Relaxed structures: PtPdNi4

One point defect at a time was put into PtPdNi4: Ni vacancy; Pd vacancy; H interstitial. The perfect cell has 24 atoms. Its lattice was held, and the atoms relaxed.

PtPdNi4 (F-43m), spin-polarized, relaxed in r2SCAN:
{"group": "F-43m", "cell": {"a": 6.621}, "sites": [["Ni", "16e", 0.1248, 0.1248, 0.6248], ["Pd", "4a", 0, 0, 0], ["Pt", "4c", 0.25, 0.25, 0.25]]}

A neutral Ni vacancy in PtPdNi4 (F-43m), 24-atom cell, spin-polarized, relaxed in r2SCAN (doubtful: the result may have an error that comes from the set-up or the analysis):
{"group": "R3m", "cell": {"a": 9.363, "c": 11.468}, "sites": [["Ni", "9b", 0.0825, 0.1649, 0.5281], ["Ni", "9b", 0.165, 0.0825, 0.2216], ["Ni", "9b", 0.1667, 0.3334, 0.7088], ["Ni", "18c", 0.0004, 0.2506, 0.8749], ["Pd", "3a", 0, 0, 0.0019], ["Pd", "9b", 0.1676, 0.3352, 0.3338], ["Pt", "3a", 0, 0, 0.7439], ["Pt", "9b", 0.0048, 0.5024, 0.751]]}

A neutral Ni vacancy in PtPdNi4 (F-43m), 24-atom cell, spin-polarized, relaxed in PBEsol (doubtful: the result may have an error that comes from the set-up or the analysis):
{"group": "R3m", "cell": {"a": 9.317, "c": 11.41}, "sites": [["Ni", "9b", 0.0003, 0.5002, 0.3752], ["Ni", "9b", 0.0825, 0.165, 0.5298], ["Ni", "9b", 0.1653, 0.0827, 0.2195], ["Ni", "18c", 0.0001, 0.2505, 0.8751], ["Pd", "3a", 0, 0, 0.0025], ["Pd", "9b", 0.1685, 0.337, 0.3318], ["Pt", "3a", 0, 0, 0.7491], ["Pt", "9b", 0.0036, 0.5018, 0.7513]]}

A neutral Pd vacancy in PtPdNi4 (F-43m), 24-atom cell, spin-polarized, relaxed in r2SCAN (doubtful: the result may have an error that comes from the set-up or the analysis):
{"group": "P-43m", "cell": {"a": 6.621}, "sites": [["Ni", "4e", 0.3752, 0.3752, 0.6248], ["Ni", "12i", 0.1241, 0.1241, 0.6261], ["Pd", "3c", 0, 0.5, 0.5], ["Pt", "4e", 0.239, 0.239, 0.239]]}

A neutral Pd vacancy in PtPdNi4 (F-43m), 24-atom cell, spin-polarized, relaxed in PBEsol (doubtful: the result may have an error that comes from the set-up or the analysis):
{"group": "P-43m", "cell": {"a": 6.588}, "sites": [["Ni", "4e", 0.375, 0.375, 0.625], ["Ni", "12i", 0.1244, 0.1244, 0.6261], ["Pd", "3c", 0, 0.5, 0.5], ["Pt", "4e", 0.2436, 0.2436, 0.2436]]}

A neutral H interstitial in PtPdNi4 (F-43m), 24-atom cell, spin-polarized, relaxed in r2SCAN:
25
Lattice="0 -6.6209 0 -6.6209 0 0 0 0 -6.6209" pbc="T T T"
Ni -4.152 -5.801 -5.801
Ni -5.801 -4.152 -5.801
Ni -0.774 -2.479 -5.745
Ni -2.479 -0.774 -5.745
Pt -1.653 -4.96 -4.964
Pt -4.96 -1.653 -4.964
Ni -5.797 -5.797 -4.141
Ni -4.142 -4.142 -4.139
Ni -2.491 -2.491 -4.143
Ni -0.817 -0.817 -4.126
Pd -3.321 -6.609 -3.309
Pd -6.609 -3.321 -3.309
Ni -0.815 -5.778 -2.482
Ni -2.484 -4.141 -2.495
Ni -4.141 -2.484 -2.495
Ni -5.778 -0.815 -2.482
Pt -1.635 -1.635 -1.752
Pt -4.976 -4.976 -1.664
Ni -2.501 -5.806 -0.847
Ni -0.846 -4.147 -0.806
Ni -5.806 -2.501 -0.847
Ni -4.147 -0.846 -0.806
H -2.09 -2.09 -0.099
Pd -3.374 -3.374 -0.003
Pd 0 0 -0.002

A neutral H interstitial in PtPdNi4 (F-43m), 24-atom cell, spin-polarized, relaxed in PBEsol:
25
Lattice="0 -6.5878 0 -6.5878 0 0 0 0 -6.5878" pbc="T T T"
Ni -4.137 -5.775 -5.776
Ni -5.775 -4.137 -5.776
Ni -0.767 -2.466 -5.712
Ni -2.466 -0.767 -5.712
Pt -1.645 -4.935 -4.938
Pt -4.935 -1.645 -4.938
Ni -5.765 -5.765 -4.12
Ni -4.123 -4.123 -4.123
Ni -2.477 -2.477 -4.126
Ni -0.812 -0.812 -4.104
Pd -3.304 -6.576 -3.293
Pd -6.576 -3.304 -3.293
Ni -0.811 -5.748 -2.467
Ni -2.475 -4.123 -2.483
Ni -4.123 -2.475 -2.483
Ni -5.748 -0.811 -2.467
Pt -4.952 -4.952 -1.655
Pt -1.625 -1.625 -1.743
Ni -2.482 -5.773 -0.838
Ni -0.847 -4.113 -0.81
Ni -5.773 -2.482 -0.838
Ni -4.113 -0.847 -0.81
H -2.091 -2.091 -0.089
Pd -3.36 -3.36 -0.002
Pd 0 0 -0.005
